Computed properties of NbSe2IBr (P-1)

The starting structure is a calculated one, made by putting other elements into a structure from the Materials Project or the Crystallography Open Database and relaxing it with the learned potential PET-OMat.

r2SCAN+D3(BJ): meta-GGA DFT (our DFT code), gave the structure
HSE06+D3(BJ): hybrid DFT (our DFT code), at the r2SCAN+D3(BJ) geometry
rVV10: plane-wave DFT (our DFT code), relaxed for itself

Computing times, on virtual CPUs of a shared AMD EPYC server
Method | k-points | One run
r2SCAN+D3(BJ) (our DFT code) | 4×5×4 | 1.8 min on 1 CPU
r2SCAN+D3(BJ) (VASP) | 4×5×4 | not given
rVV10 (our DFT code) | 4×5×4 | 71 s on 1 CPU
r2SCAN-L (VASP) | 4×5×4 | not given
r2SCAN+rVV10 (our DFT code) | 4×5×4 | 52 s on 1 CPU
HSE12s (our DFT code) | 3×3×3 | 57 s on 2 CPUs
HSE06+D3(BJ) (our DFT code) | 3×3×3 | 55 s on 2 CPUs
One run is the wall time to compute the 10-atom cell from scratch, at fixed geometry with those k-points, plus any analysis of its bands, orbitals and charges, which differs between methods. Semilocal runs correct the energies, forces and stresses of HSE12s (our DFT code) and HSE06+D3(BJ) (our DFT code) for a coarse k-mesh, and a single run's time leaves them out.

Spin-orbit coupling is left out of the properties listed below, though the crystal holds I. The formation energy's elemental references include the Br2 molecule and the I2 molecule. The HSE06+D3(BJ) k-mesh is coarse, which can put its gap about 0.05 eV off.

data_NbSe2IBr
_symmetry_space_group_name_H-M 'P-1'
_symmetry_Int_Tables_number 2
_cell_length_a 6.782
_cell_length_b 6.936
_cell_length_c 7.715
_cell_angle_alpha 64.33
_cell_angle_beta 87.24
_cell_angle_gamma 61.13
loop_
_atom_site_label
_atom_site_fract_x
_atom_site_fract_y
_atom_site_fract_z
Se1 0.5765 0.3247 0.3218
Se2 0.5293 0.7094 0.1285
Br1 0.14 0.2623 0.2211
Nb1 0.7464 0.3825 0.0008
I1 0.0325 0.1683 0.7531

At 0 K, rVV10 finds no imaginary vibration at the zone centre.

Band gap (eV): r2SCAN+D3(BJ) gives 1.16, HSE06+D3(BJ) gives 1.79, rVV10 gives 0.78
Formation energy (eV/atom): r2SCAN+D3(BJ) gives −0.909, rVV10 gives −0.818
Volume per atom (Å³): r2SCAN+D3(BJ) gives 28.04, rVV10 gives 28.56
Bulk modulus (GPa): rVV10 gives 27
Harmonic-mean electron mass (m_e): rVV10 gives 1.041
Shear modulus (GPa): rVV10 gives 13

In r2SCAN+D3(BJ) the gap is nearly direct; the valence edge is mainly Nb d; the conduction edge is mainly Nb d and Se p.